Computed properties of MgCdZnTe3 (Cm)

MgCdZnTe3 was modelled from MgCdZnO3 (Cm; itself made from ZnO by substitution) by replacing O by Te.

Structure relaxed by r2SCAN in our DFT code. Relaxed separately: the hybrid HSE06 (our DFT code).

Computing times, on virtual CPUs of a shared AMD EPYC server
Method | k-points | One run
r2SCAN (our DFT code) | 6×5×6 | 99 s on 1 CPU
r2SCAN+D3(BJ) (our DFT code) | 6×5×6 | 48 s on 1 CPU
mTASK (VASP) | 6×5×6 | not given
HSEsol (VASP) | 3×3×3 | not given
HSE06 (our DFT code) | 4×3×4 | 64 s on 2 CPUs
One run is the wall time to compute the 6-atom cell from scratch, at fixed geometry with those k-points, plus any analysis of its bands, orbitals and charges, which differs between methods. Semilocal runs correct the energies, forces and stresses of HSE06 (our DFT code) for a coarse k-mesh, and a single run's time leaves them out.

Spin-orbit coupling is left out of the properties listed below, though the crystal holds Te. For the thermal conductivity, force constants were fitted to randomly displaced supercells, with k-meshes of their own, for the phonons' Boltzmann equation with three-phonon, four-phonon and isotope scattering. The crystal is perfect, ordered and at its 0 K volume, and conduction and scattering by electrons are left out. With r2SCAN or PBEsol, half of about 90 measured crystals came within a fifth and nine in ten within a factor of 2, not counting the softest and most anharmonic, for which no value is given. A random alloy can conduct several times less than an ordered one, and tens of times less if its masses differ widely. A learned potential lacks long-range dipole forces, and is typically 10 to 25% from DFT. The HSE06 k-mesh is coarse, which can put its gap about 0.05 eV off.

{"space_group": "Cm (No. 8)", "abc_angstrom": [14.961, 4.496, 6.399], "angles": [90, 115.28, 90], "sites": [["Te", "2a", 0.5074, 0, 0.2645], ["Te", "2a", 0.8282, 0, 0.5944], ["Te", "2a", 0.1646, 0, 0.8931], ["Mg", "2a", 0.0025, 0, 0.0034], ["Zn", "2a", 0.6665, 0, 0.6659], ["Cd", "2a", 0.3308, 0, 0.3287]]}

Band gap (eV): r2SCAN gives 1.88, HSE06 gives 2.21
Formation energy (eV/atom): r2SCAN gives −0.720, HSE06 gives −0.745
Volume per atom (Å³): r2SCAN gives 32.44, HSE06 gives 32.61
Mean lattice thermal conductivity at 300 K (W/(m K)): r2SCAN gives 5.94

In r2SCAN the gap is direct; the valence edge is mainly Te p. mTASK in the program VASP disagrees on the band gap, giving 2.96 eV. Local-orbital PBEsol in the program CP2K disagrees on the band gap, giving 1.15 eV.

At 0 K, r2SCAN finds no imaginary vibration at the zone centre.